Relaxed structures: Ni6Zn2N

The outermost plane of Ni on both faces of a (111) film of Ni6Zn2N was replaced by Co or Cu. The film has 27 atoms in its cell. They relaxed, at the in-plane lattice that an earlier step gave it.

A (111) film of Ni6Zn2N, about 12 Å thick (on the ordered crystal's own axes), relaxed in PBEsol:
27
Lattice="5.0973 0 0 -2.5486 4.4144 0 0 0 23.4528" pbc="T T F"
Zn 0 0 6.353
Ni 2.549 0.089 6.59
Ni 1.351 2.163 6.59
Ni 3.746 2.163 6.59
N 0 2.943 7.513
Ni 0 1.429 8.629
Zn 2.549 1.471 8.643
Ni -1.311 3.7 8.629
Ni 1.311 3.7 8.629
Ni 1.243 0.718 10.666
Ni 3.854 0.718 10.666
Zn 0 2.943 10.667
Ni 2.549 2.978 10.666
N 2.549 1.471 11.726
Zn 0 0 12.786
Ni -1.243 2.225 12.787
Ni 1.243 2.225 12.787
Ni 0 4.379 12.787
Ni 0 1.514 14.824
Zn 2.549 1.471 14.81
Ni -1.237 3.657 14.824
Ni 1.237 3.657 14.824
N 0 0 15.94
Ni 1.351 0.78 16.863
Ni 3.746 0.78 16.863
Ni 2.549 2.854 16.863
Zn 0 2.943 17.099

A (111) film of Ni6Zn2N, about 12 Å thick (on the ordered crystal's own axes), relaxed in r2SCAN:
27
Lattice="5.0973 0 0 -2.5486 4.4144 0 0 0 23.4528" pbc="T T F"
Zn 0 0 6.305
Ni 2.549 0.089 6.561
Ni 1.351 2.163 6.561
Ni 3.746 2.163 6.561
N 0 2.943 7.491
Ni 0 1.427 8.614
Zn 2.549 1.471 8.624
Ni -1.312 3.701 8.614
Ni 1.312 3.701 8.614
Ni 1.243 0.718 10.659
Ni 3.854 0.718 10.659
Zn 0 2.943 10.659
Ni 2.549 2.979 10.659
N 2.549 1.471 11.726
Zn 0 0 12.794
Ni -1.243 2.225 12.794
Ni 1.243 2.225 12.794
Ni 0 4.379 12.794
Ni 0 1.516 14.839
Zn 2.549 1.471 14.828
Ni -1.236 3.657 14.839
Ni 1.236 3.657 14.839
N 0 0 15.962
Ni 1.351 0.78 16.892
Ni 3.746 0.78 16.892
Ni 2.549 2.854 16.892
Zn 0 2.943 17.148

A (111) film of Ni6Zn2N, about 12 Å thick (on the ordered crystal's own axes), with Co for the outermost Ni, spin-polarized, relaxed in PBEsol:
27
Lattice="5.0973 0 0 -2.5486 4.4144 0 0 0 23.7457" pbc="T T F"
Zn 0 0 6.471
Co 2.549 0.101 6.737
Co 1.362 2.157 6.737
Co 3.736 2.157 6.737
N 0 2.943 7.639
Ni 0 1.423 8.769
Zn 2.549 1.471 8.815
Ni -1.316 3.703 8.769
Ni 1.316 3.703 8.769
Ni 1.24 0.716 10.816
Ni 3.857 0.716 10.816
Zn 0 2.943 10.799
Ni 2.549 2.982 10.816
N 2.549 1.471 11.873
Zn 0 0 12.947
Ni -1.24 2.227 12.93
Ni 1.24 2.227 12.93
Ni 0 4.375 12.93
Zn 2.549 1.471 14.931
Ni 0 1.52 14.977
Ni -1.232 3.654 14.977
Ni 1.232 3.654 14.977
N 0 0 16.106
Co 1.362 0.786 17.009
Co 3.736 0.786 17.009
Co 2.549 2.842 17.009
Zn 0 2.943 17.275

A (111) film of Ni6Zn2N, about 12 Å thick (on the ordered crystal's own axes), with Co for the outermost Ni, spin-polarized, relaxed in r2SCAN (doubtful):
27
Lattice="5.0973 0 0 -2.5486 4.4144 0 0 0 23.7457" pbc="T T F"
Zn 0 0 6.446
Co 2.549 0.091 6.632
Co 1.353 2.162 6.632
Co 3.745 2.162 6.632
N 0 2.943 7.624
Ni 0 1.425 8.743
Ni -1.314 3.702 8.743
Ni 1.314 3.702 8.743
Zn 2.549 1.471 8.797
Ni 1.239 0.715 10.809
Ni 3.858 0.715 10.809
Zn 0 2.943 10.791
Ni 2.549 2.984 10.809
N 2.549 1.471 11.873
Ni -1.239 2.227 12.937
Ni 1.239 2.227 12.937
Ni 0 4.374 12.937
Zn 0 0 12.955
Zn 2.549 1.471 14.949
Ni 0 1.518 15.002
Ni -1.234 3.656 15.002
Ni 1.234 3.656 15.002
N 0 0 16.122
Co 1.353 0.781 17.114
Co 3.745 0.781 17.114
Co 2.549 2.852 17.114
Zn 0 2.943 17.299

A (111) film of Ni6Zn2N, about 12 Å thick (on the ordered crystal's own axes), with Cu for the outermost Ni, relaxed in PBEsol:
27
Lattice="5.0973 0 0 -2.5486 4.4144 0 0 0 23.7457" pbc="T T F"
Zn 0 0 6.595
Cu 2.549 0.092 6.591
Cu 1.354 2.161 6.591
Cu 3.743 2.161 6.591
N 0 2.943 7.677
Ni 0 1.439 8.757
Zn 2.549 1.471 8.788
Ni -1.303 3.695 8.757
Ni 1.303 3.695 8.757
Ni 1.243 0.718 10.81
Ni 3.854 0.718 10.81
Zn 0 2.943 10.815
Ni 2.549 2.979 10.81
N 2.549 1.471 11.873
Zn 0 0 12.931
Ni -1.243 2.225 12.936
Ni 1.243 2.225 12.936
Ni 0 4.378 12.936
Ni 0 1.504 14.988
Zn 2.549 1.471 14.958
Ni -1.246 3.662 14.988
Ni 1.246 3.662 14.988
N 0 0 16.069
Cu 1.354 0.782 17.154
Cu 3.743 0.782 17.154
Zn 0 2.943 17.15
Cu 2.549 2.851 17.154

A (111) film of Ni6Zn2N, about 12 Å thick (on the ordered crystal's own axes), with Cu for the outermost Ni, relaxed in r2SCAN:
27
Lattice="5.0973 0 0 -2.5486 4.4144 0 0 0 23.7457" pbc="T T F"
Zn 0 0 6.555
Cu 2.549 0.093 6.552
Cu 1.355 2.161 6.552
Cu 3.742 2.161 6.552
N 0 2.943 7.653
Ni 0 1.439 8.737
Ni -1.303 3.695 8.737
Ni 1.303 3.695 8.737
Zn 2.549 1.471 8.773
Ni 1.242 0.717 10.802
Ni 3.855 0.717 10.802
Zn 0 2.943 10.805
Ni 2.549 2.98 10.802
N 2.549 1.471 11.873
Zn 0 0 12.94
Ni -1.242 2.226 12.944
Ni 1.242 2.226 12.944
Ni 0 4.377 12.944
Ni 0 1.504 15.009
Zn 2.549 1.471 14.973
Ni -1.246 3.662 15.009
Ni 1.246 3.662 15.009
N 0 0 16.092
Cu 1.355 0.782 17.193
Cu 3.742 0.782 17.193
Cu 2.549 2.85 17.193
Zn 0 2.943 17.191
